Relaxed structures: Mg3Zn3S4Se2

One point defect at a time was put into Mg3Zn3S4Se2: S vacancy (site 2 of 4); Zn vacancy (site 2 of 3); Mg-on-Se antisite (next to 1 Mg and 3 Zn). The perfect cell has 36 atoms. Its lattice was held, and the atoms relaxed.

Mg3Zn3S4Se2 (Cm), relaxed in r2SCAN+rVV10:
{"group": "Cm", "cell": {"a": 14.628, "b": 3.956, "c": 9.423, "beta": 105.05}, "sites": [["Mg", "2a", 0.0577, 0, 0.6053], ["Mg", "2a", 0.2783, 0.5, 0.5661], ["Mg", "2a", 0.4498, 0, 0.886], ["S", "2a", 0.098, 0.5, 0.0766], ["S", "2a", 0.1529, 0.5, 0.6924], ["S", "2a", 0.4339, 0.5, 0.7345], ["S", "2a", 0.4854, 0.5, 0.3378], ["Se", "2a", 0.2623, 0, 0.395], ["Se", "2a", 0.3155, 0, 0.0139], ["Zn", "2a", 0.1074, 0, 0.2162], ["Zn", "2a", 0.2156, 0.5, 0.9498], ["Zn", "2a", 0.3933, 0, 0.2763]]}

A neutral S vacancy (site 2 of 4) in Mg3Zn3S4Se2 (Cm), 36-atom cell, relaxed in HSE06:
35
Lattice="-7.3588 -5.9821 -0.0368 -7.3588 5.9821 -0.0368 2.4952 0 -9.146" pbc="T T T"
Zn -0.821 -2.009 -8.702
Zn -0.821 2.009 -8.702
Zn -8.141 0 -8.293
Mg -4.405 0 -8.156
Mg -4.415 -3.967 -8.139
Mg -4.415 3.967 -8.139
S -11.87 0 -6.804
S -4.609 -1.968 -6.741
S -4.609 1.968 -6.741
S -7.888 -3.975 -6.369
S -7.888 3.975 -6.369
Mg -6.791 -1.91 -5.628
Mg 0.691 0 -5.554
Mg -6.791 1.91 -5.628
Mg -9.856 0 -5.42
Mg -2.713 -1.992 -5.204
Mg -2.713 1.992 -5.204
Se -10.182 -1.938 -3.744
Se -10.182 1.938 -3.744
Se -2.87 0 -3.646
S -6.308 -1.989 -3.168
S -13.651 0 -3.18
S -6.308 1.989 -3.168
Zn -5.059 -4.012 -2.565
Zn -5.108 0 -2.575
Zn -5.059 4.012 -2.565
Zn -8.41 -1.962 -2.004
Zn -1.035 0 -1.987
Zn -8.41 1.962 -2.004
S -8.609 -3.981 -0.745
S -8.673 0 -0.661
S -8.609 3.981 -0.745
Se -4.61 0 -0.159
Se -11.946 -1.952 -0.149
Se -11.946 1.952 -0.149

A neutral S vacancy (site 2 of 4) in Mg3Zn3S4Se2 (Cm), 36-atom cell, relaxed in PBEsol:
35
Lattice="-7.3051 -5.9292 -0.0387 -7.3051 5.9292 -0.0387 2.4743 0 -9.0874" pbc="T T T"
Zn -0.807 -1.99 -8.654
Zn -0.807 1.99 -8.654
Zn -8.08 0 -8.283
Mg -4.393 -3.928 -8.093
Mg -4.372 0 -8.114
Mg -4.393 3.928 -8.093
S -11.781 0 -6.756
S -4.597 -1.946 -6.689
S -4.597 1.946 -6.689
S -7.837 -3.935 -6.354
S -7.837 3.935 -6.354
Mg -6.781 -1.856 -5.591
Mg -6.781 1.856 -5.591
Mg 0.68 0 -5.504
Mg -9.742 0 -5.421
Mg -2.699 -1.975 -5.168
Mg -2.699 1.975 -5.168
Se -10.103 -1.907 -3.708
Se -10.103 1.907 -3.708
Se -2.849 0 -3.597
S -6.256 -1.974 -3.126
S -13.546 0 -3.136
S -6.256 1.974 -3.126
Zn -5.073 0 -2.552
Zn -5.017 -3.975 -2.549
Zn -5.017 3.975 -2.549
Zn -8.342 -1.946 -1.992
Zn -1.022 0 -1.968
Zn -8.342 1.946 -1.992
S -8.556 -3.945 -0.76
S -8.556 3.945 -0.76
S -8.623 0 -0.675
Se -11.846 -1.935 -0.157
Se -4.56 0 -0.165
Se -11.846 1.935 -0.157

A neutral S vacancy (site 2 of 4) in Mg3Zn3S4Se2 (Cm), 36-atom cell, relaxed in r2SCAN:
35
Lattice="-7.339 -5.9562 -0.0328 -7.339 5.9562 -0.0328 2.4934 0 -9.1203" pbc="T T T"
Zn -0.812 -2.003 -8.69
Zn -0.812 2.003 -8.69
Zn -8.102 0 -8.186
Mg -4.391 -3.948 -8.13
Mg -4.383 0 -8.144
Mg -4.391 3.948 -8.13
S -11.844 0 -6.787
S -4.593 -1.959 -6.723
S -4.593 1.959 -6.723
S -7.873 -3.96 -6.36
S -7.873 3.96 -6.36
Mg -6.767 -1.91 -5.613
Mg -6.767 1.91 -5.613
Mg 0.688 0 -5.538
Mg -9.845 0 -5.399
Mg -2.704 -1.982 -5.183
Mg -2.704 1.982 -5.183
Se -10.155 -1.928 -3.719
Se -10.155 1.928 -3.719
Se -2.864 0 -3.623
S -13.613 0 -3.155
S -6.291 -1.981 -3.147
S -6.291 1.981 -3.147
Zn -5.095 0 -2.563
Zn -5.041 -3.998 -2.545
Zn -5.041 3.998 -2.545
Zn -8.386 -1.946 -1.988
Zn -1.031 0 -1.981
Zn -8.386 1.946 -1.988
S -8.591 -3.962 -0.75
S -8.591 3.962 -0.75
S -8.662 0 -0.655
Se -4.588 0 -0.164
Se -11.899 -1.934 -0.143
Se -11.899 1.934 -0.143

A neutral S vacancy (site 2 of 4) in Mg3Zn3S4Se2 (Cm), 36-atom cell, relaxed in r2SCAN+rVV10:
35
Lattice="-7.314 -5.9345 -0.0316 -7.314 5.9345 -0.0316 2.4862 0 -9.0896" pbc="T T T"
Zn -0.806 -1.996 -8.66
Zn -0.806 1.996 -8.66
Zn -8.071 0 -8.16
Mg -4.375 -3.932 -8.1
Mg -4.365 0 -8.116
Mg -4.375 3.932 -8.1
S -11.8 0 -6.76
S -4.583 -1.951 -6.697
S -4.583 1.951 -6.697
S -7.845 -3.944 -6.338
S -7.845 3.944 -6.338
Mg -6.757 -1.887 -5.594
Mg -6.757 1.887 -5.594
Mg 0.686 0 -5.517
Mg -9.795 0 -5.389
Mg -2.696 -1.974 -5.165
Mg -2.696 1.974 -5.165
Se -10.118 -1.917 -3.705
Se -10.118 1.917 -3.705
Se -2.853 0 -3.606
S -6.268 -1.975 -3.134
S -13.565 0 -3.14
S -6.268 1.975 -3.134
Zn -5.078 0 -2.553
Zn -5.022 -3.982 -2.539
Zn -5.022 3.982 -2.539
Zn -8.356 -1.939 -1.979
Zn -1.024 0 -1.973
Zn -8.356 1.939 -1.979
S -8.561 -3.948 -0.748
S -8.561 3.948 -0.748
S -8.637 0 -0.65
Se -4.572 0 -0.163
Se -11.857 -1.924 -0.141
Se -11.857 1.924 -0.141

A neutral Zn vacancy (site 2 of 3) in Mg3Zn3S4Se2 (Cm), 36-atom cell, relaxed in HSE06:
35
Lattice="-7.3588 -5.9821 -0.0368 -7.3588 5.9821 -0.0368 2.4952 0 -9.146" pbc="T T T"
Zn -0.842 -1.994 -8.884
Zn -8.114 -0.087 -8.896
Zn -0.755 2.081 -8.859
Mg -4.289 -4.02 -8.059
Mg -4.289 0.032 -8.059
Mg -5.369 3.988 -7.626
S -4.493 -1.994 -6.721
S -11.968 0.033 -6.663
S -4.609 1.961 -6.627
S -7.756 3.988 -6.483
S -8.097 -3.852 -6.446
S -8.097 -0.136 -6.446
Mg -6.704 -1.994 -5.64
Mg 0.51 0.186 -5.513
Mg -6.848 1.808 -5.55
Mg -2.593 -1.994 -5.205
Mg -10.178 -0.027 -5.04
Mg -2.819 2.021 -5.003
Se -2.798 -0.041 -3.603
Se -10.157 2.035 -3.64
S -13.659 0.108 -3.275
S -6.247 -1.994 -3.201
S -6.301 1.886 -3.238
Se -10.256 -1.994 -3.128
Zn -5.116 -4.01 -2.636
Zn -5.116 0.022 -2.636
Zn -0.881 0.036 -1.998
Zn -8.24 1.958 -2.034
Zn -8.131 -1.994 -1.85
Se -11.615 -1.994 -1.136
S -8.557 3.988 -0.768
S -8.459 -4.014 -0.646
S -8.459 0.026 -0.646
Se -4.576 0.053 -0.203
Se -11.935 1.941 -0.24

A neutral Zn vacancy (site 2 of 3) in Mg3Zn3S4Se2 (Cm), 36-atom cell, relaxed in PBEsol:
35
Lattice="-7.3051 -5.9292 -0.0387 -7.3051 5.9292 -0.0387 2.4743 0 -9.0874" pbc="T T T"
Zn -0.816 -1.976 -8.844
Zn -8.064 -0.111 -8.848
Zn -0.759 2.087 -8.809
Mg -4.245 -3.981 -8.023
Mg -4.245 0.028 -8.023
Mg -5.327 3.953 -7.595
S -4.468 -1.976 -6.675
S -11.901 0.049 -6.614
S -4.596 1.927 -6.575
S -7.712 3.953 -6.474
S -8.069 -3.813 -6.435
S -8.069 -0.14 -6.435
Mg -6.67 -1.976 -5.603
Mg 0.474 0.189 -5.467
Mg -6.831 1.788 -5.505
Mg -2.569 -1.976 -5.175
Mg -10.12 -0.038 -4.995
Mg -2.815 2.015 -4.957
Se -2.766 -0.044 -3.555
Se -10.071 2.02 -3.594
S -6.193 -1.976 -3.166
S -13.533 0.084 -3.235
S -6.228 1.892 -3.196
Se -10.171 -1.976 -3.099
Zn -5.072 -3.975 -2.622
Zn -5.072 0.022 -2.622
Zn -0.861 0.047 -1.979
Zn -8.166 1.93 -2.018
Zn -8.061 -1.976 -1.834
Se -11.568 -1.976 -1.115
S -8.482 3.953 -0.796
S -8.407 -3.975 -0.655
S -8.407 0.022 -0.655
Se -11.823 1.923 -0.26
Se -4.518 0.053 -0.221

A neutral Zn vacancy (site 2 of 3) in Mg3Zn3S4Se2 (Cm), 36-atom cell, relaxed in r2SCAN:
35
Lattice="-7.339 -5.9562 -0.0328 -7.339 5.9562 -0.0328 2.4934 0 -9.1203" pbc="T T T"
Zn -0.826 -1.985 -8.868
Zn -8.089 -0.097 -8.864
Zn -0.75 2.082 -8.831
Mg -4.264 -4 -8.044
Mg -4.264 0.029 -8.044
Mg -5.343 3.971 -7.614
S -4.475 -1.985 -6.698
S -11.928 0.038 -6.638
S -4.589 1.948 -6.605
S -7.735 3.971 -6.472
S -8.077 -3.835 -6.43
S -8.077 -0.136 -6.43
Mg -6.68 -1.985 -5.615
Mg 0.513 0.182 -5.499
Mg -6.826 1.803 -5.532
Mg -2.577 -1.985 -5.185
Mg -10.145 -0.032 -5.012
Mg -2.806 2.017 -4.98
Se -2.795 -0.041 -3.58
Se -10.134 2.027 -3.613
S -6.231 -1.985 -3.173
S -13.624 0.106 -3.247
S -6.285 1.879 -3.214
Se -10.229 -1.985 -3.115
Zn -5.101 -3.994 -2.621
Zn -5.101 0.023 -2.621
Zn -0.883 0.041 -1.992
Zn -8.222 1.944 -2.025
Zn -8.112 -1.985 -1.839
Se -11.603 -1.985 -1.105
S -8.531 3.971 -0.777
S -8.444 -3.996 -0.643
S -8.444 0.025 -0.643
Se -4.552 0.053 -0.205
Se -11.891 1.932 -0.237

A neutral Zn vacancy (site 2 of 3) in Mg3Zn3S4Se2 (Cm), 36-atom cell, relaxed in r2SCAN+rVV10:
35
Lattice="-7.314 -5.9345 -0.0316 -7.314 5.9345 -0.0316 2.4862 0 -9.0896" pbc="T T T"
Zn -0.814 -1.978 -8.847
Zn -8.068 -0.101 -8.828
Zn -0.754 2.079 -8.797
Mg -4.246 -3.983 -8.019
Mg -4.246 0.026 -8.019
Mg -5.314 3.956 -7.59
S -4.462 -1.978 -6.673
S -11.884 0.041 -6.615
S -4.57 1.937 -6.583
S -7.707 3.956 -6.456
S -8.057 -3.821 -6.406
S -8.057 -0.135 -6.406
Mg -6.66 -1.978 -5.595
Mg 0.51 0.181 -5.481
Mg -6.804 1.797 -5.512
Mg -2.562 -1.978 -5.174
Mg -10.116 -0.037 -4.984
Mg -2.802 2.015 -4.952
Se -2.778 -0.045 -3.565
Se -10.093 2.023 -3.596
S -6.213 -1.978 -3.162
S -13.562 0.09 -3.234
S -6.248 1.888 -3.202
Se -10.212 -1.978 -3.094
Zn -5.08 -3.98 -2.616
Zn -5.08 0.024 -2.616
Zn -0.87 0.041 -1.986
Zn -8.184 1.937 -2.017
Zn -8.089 -1.978 -1.83
Se -11.588 -1.978 -1.087
S -8.491 3.956 -0.779
S -8.42 -3.983 -0.64
S -8.42 0.026 -0.64
Se -4.535 0.051 -0.208
Se -11.849 1.927 -0.239

A neutral Mg-on-Se antisite (next to 1 Mg and 3 Zn) in Mg3Zn3S4Se2 (Cm), 36-atom cell, relaxed in HSE06:
36
Lattice="-7.3588 -5.9821 -0.0368 -7.3588 5.9821 -0.0368 2.4952 0 -9.146" pbc="T T T"
Zn -0.982 -1.994 -8.751
Zn -7.887 -3.367 -8.417
Zn -7.887 -0.622 -8.417
Mg -4.323 3.988 -8.435
Mg -4.259 -4.047 -8.138
Mg -4.259 0.059 -8.138
S -11.828 -0.12 -6.873
S -4.508 -1.994 -6.813
S -4.469 2.114 -6.836
S -7.921 3.988 -6.43
S -7.802 -3.936 -6.186
S -7.802 -0.052 -6.186
Mg -6.647 2.045 -5.686
Mg 0.712 -0.05 -5.649
Mg -6.536 -1.994 -5.417
Mg -2.694 -1.994 -5.201
Mg -10.051 -0.075 -5.201
Mg -2.692 2.069 -5.164
Se -3.015 0.04 -3.706
Se -10.373 1.954 -3.743
Se -10.159 -1.994 -3.519
S -6.522 -5.897 -3.236
S -6.522 1.909 -3.236
S -6.14 -1.994 -3.009
Zn -5.152 -4.101 -2.44
Zn -5.152 0.113 -2.44
Zn -8.607 1.848 -2.081
Zn -8.205 -1.994 -1.993
Zn -1.248 0.146 -2.044
Zn -6.446 3.988 -2.011
Mg -11.438 -1.994 -1.304
S -8.757 3.988 -0.866
S -8.525 -3.955 -0.677
S -8.525 -0.033 -0.677
Se -4.467 0.266 -0.095
Se -11.826 1.728 -0.132

A neutral Mg-on-Se antisite (next to 1 Mg and 3 Zn) in Mg3Zn3S4Se2 (Cm), 36-atom cell, relaxed in PBEsol:
36
Lattice="-7.3051 -5.9292 -0.0387 -7.3051 5.9292 -0.0387 2.4743 0 -9.0874" pbc="T T T"
Zn -0.974 -1.976 -8.71
Zn -7.856 -3.316 -8.372
Zn -7.856 -0.637 -8.372
Mg -4.233 3.953 -8.406
Mg -4.242 -4.006 -8.107
Mg -4.242 0.053 -8.107
S -4.489 -1.976 -6.772
S -11.74 -0.123 -6.844
S -4.435 2.099 -6.805
S -7.875 3.953 -6.419
S -7.741 -3.904 -6.17
S -7.741 -0.048 -6.17
Mg -6.593 2.034 -5.652
Mg 0.712 -0.058 -5.613
Mg -6.492 -1.976 -5.355
Mg -2.679 -1.976 -5.166
Mg -9.973 -0.058 -5.18
Mg -2.668 2.035 -5.142
Se -3.001 0.036 -3.654
Se -10.306 1.941 -3.693
Se -10.068 -1.976 -3.517
S -6.474 -5.84 -3.199
S -6.474 1.887 -3.199
S -6.084 -1.976 -2.947
Zn -5.115 -4.07 -2.403
Zn -5.115 0.117 -2.403
Zn -8.542 1.845 -2.058
Zn -8.15 -1.976 -1.985
Zn -1.237 0.132 -2.019
Zn -6.408 3.953 -1.995
Mg -11.344 -1.976 -1.321
S -8.697 3.953 -0.859
S -8.499 -3.913 -0.691
S -8.499 -0.039 -0.691
Se -4.413 0.284 -0.087
Se -11.718 1.692 -0.126

A neutral Mg-on-Se antisite (next to 1 Mg and 3 Zn) in Mg3Zn3S4Se2 (Cm), 36-atom cell, relaxed in r2SCAN:
36
Lattice="-7.339 -5.9562 -0.0328 -7.339 5.9562 -0.0328 2.4934 0 -9.1203" pbc="T T T"
Zn -0.974 -1.985 -8.734
Zn -7.869 -3.32 -8.396
Zn -7.869 -0.651 -8.396
Mg -4.304 3.971 -8.398
Mg -4.248 -4.024 -8.121
Mg -4.248 0.053 -8.121
S -4.495 -1.985 -6.788
S -11.794 -0.113 -6.846
S -4.455 2.099 -6.813
S -7.899 3.971 -6.418
S -7.779 -3.921 -6.183
S -7.779 -0.05 -6.183
Mg -6.625 2.037 -5.66
Mg 0.714 -0.051 -5.627
Mg -6.518 -1.985 -5.393
Mg -2.681 -1.985 -5.18
Mg -10.016 -0.066 -5.184
Mg -2.677 2.051 -5.151
Se -3.004 0.038 -3.68
Se -10.343 1.947 -3.713
Se -10.118 -1.985 -3.516
S -6.497 -5.874 -3.208
S -6.497 1.903 -3.208
S -6.121 -1.985 -2.985
Zn -5.135 -4.082 -2.425
Zn -5.135 0.111 -2.425
Zn -8.576 1.843 -2.068
Zn -8.179 -1.985 -1.986
Zn -1.237 0.143 -2.035
Zn -6.429 3.971 -1.955
Mg -11.397 -1.985 -1.32
S -8.738 3.971 -0.859
S -8.519 -3.934 -0.678
S -8.519 -0.037 -0.678
Se -4.452 0.264 -0.094
Se -11.791 1.721 -0.127

A neutral Mg-on-Se antisite (next to 1 Mg and 3 Zn) in Mg3Zn3S4Se2 (Cm), 36-atom cell, relaxed in r2SCAN+rVV10:
36
Lattice="-7.314 -5.9345 -0.0316 -7.314 5.9345 -0.0316 2.4862 0 -9.0896" pbc="T T T"
Zn -0.97 -1.978 -8.709
Zn -7.852 -3.311 -8.363
Zn -7.852 -0.646 -8.363
Mg -4.263 3.956 -8.384
Mg -4.231 -4.011 -8.095
Mg -4.231 0.055 -8.095
S -4.48 -1.978 -6.768
S -11.749 -0.118 -6.826
S -4.435 2.096 -6.795
S -7.874 3.956 -6.401
S -7.747 -3.907 -6.154
S -7.747 -0.05 -6.154
Mg 0.718 -0.055 -5.614
Mg -6.597 2.033 -5.646
Mg -6.488 -1.978 -5.363
Mg -2.671 -1.978 -5.164
Mg -9.98 -0.066 -5.166
Mg -2.666 2.044 -5.134
Se -2.998 0.037 -3.667
Se -10.312 1.941 -3.699
Se -10.091 -1.978 -3.501
S -6.477 -5.853 -3.2
S -6.477 1.897 -3.2
S -6.094 -1.978 -2.959
Zn -5.117 -4.075 -2.411
Zn -5.117 0.118 -2.411
Zn -8.552 1.838 -2.056
Zn -8.154 -1.978 -1.977
Zn -1.238 0.14 -2.025
Zn -6.413 3.956 -1.962
Mg -11.364 -1.978 -1.311
S -8.711 3.956 -0.853
S -8.494 -3.92 -0.673
S -8.494 -0.036 -0.673
Se -4.429 0.277 -0.088
Se -11.743 1.701 -0.119
